Crystal record: Cu3In2GaTe6 (Cm)

Cu3In2GaTe6 was derived from CuGaTe2 (R3m) by replacing 66.7% of the Ga by In in an ordered pattern.

Method
Structure relaxed by PBEsol in a DFT program. Relaxed separately: the hybrid HSE06 and the machine-learned potential PET-OMAD-S.

Computing times, on virtual CPUs of a shared AMD EPYC server
Method | k-points | One run
PBEsol | 4×5×5 | 2.2 min on 1 CPU
r2SCAN | 4×5×5 | 2 min on 1 CPU
HSE06 | 4×5×5 | 1.9 min on 8 CPUs
HSEsol | 4×5×5 | 96 s on 8 CPUs
PET-OMAD-S | n/a | under 1 s on 1 CPU
One run is the wall time to compute the 12-atom cell from scratch, at fixed geometry with those k-points, plus any analysis of its bands, orbitals and charges, which differs between methods.

HSE06 tends to make a metal's bands too wide and its moments too large, so a GGA is often nearer to measurement. The density of states is a broadened average over interpolated bands, and can be 20% or more from the value at the Fermi level itself.

Structure
data_Cu3In2GaTe6
_symmetry_space_group_name_H-M 'Cm'
_symmetry_Int_Tables_number 8
_cell_length_a 7.463
_cell_length_b 12.979
_cell_length_c 7.503
_cell_angle_alpha 90
_cell_angle_beta 109.37
_cell_angle_gamma 90
loop_
_atom_site_label
_atom_site_fract_x
_atom_site_fract_y
_atom_site_fract_z
Cu1 0.996 0 0.9929
Cu2 0.4973 0.1642 0.992
In1 0.0165 0.1675 0.5456
Ga1 0.5153 0 0.5412
Te1 0.1418 0.1676 0.9315
Te2 0.6359 0 0.9071
Te3 0.1345 0 0.3628
Te4 0.1142 0.3415 0.3609

Properties
Property | Method and value
Formation energy (eV/atom) | PBEsol gives −0.179, HSE06 gives −0.370, PET-OMAD-S gives −0.174
Volume per atom (Å³) | PBEsol gives 28.57, HSE06 gives 29.64, PET-OMAD-S gives 28.72
Bulk modulus (GPa) | PBEsol gives 51, PET-OMAD-S gives 48
Density of states within 0.4 eV of E_F (states/eV per atom) | PBEsol gives 0.17, HSE06 gives 0.06
Shear modulus (GPa) | PBEsol gives 19, PET-OMAD-S gives 18

It has no band gap in PBEsol. It has none in HSE06 or HSEsol either.

Stability
At 0 K, PBEsol finds no imaginary vibration at the zone centre.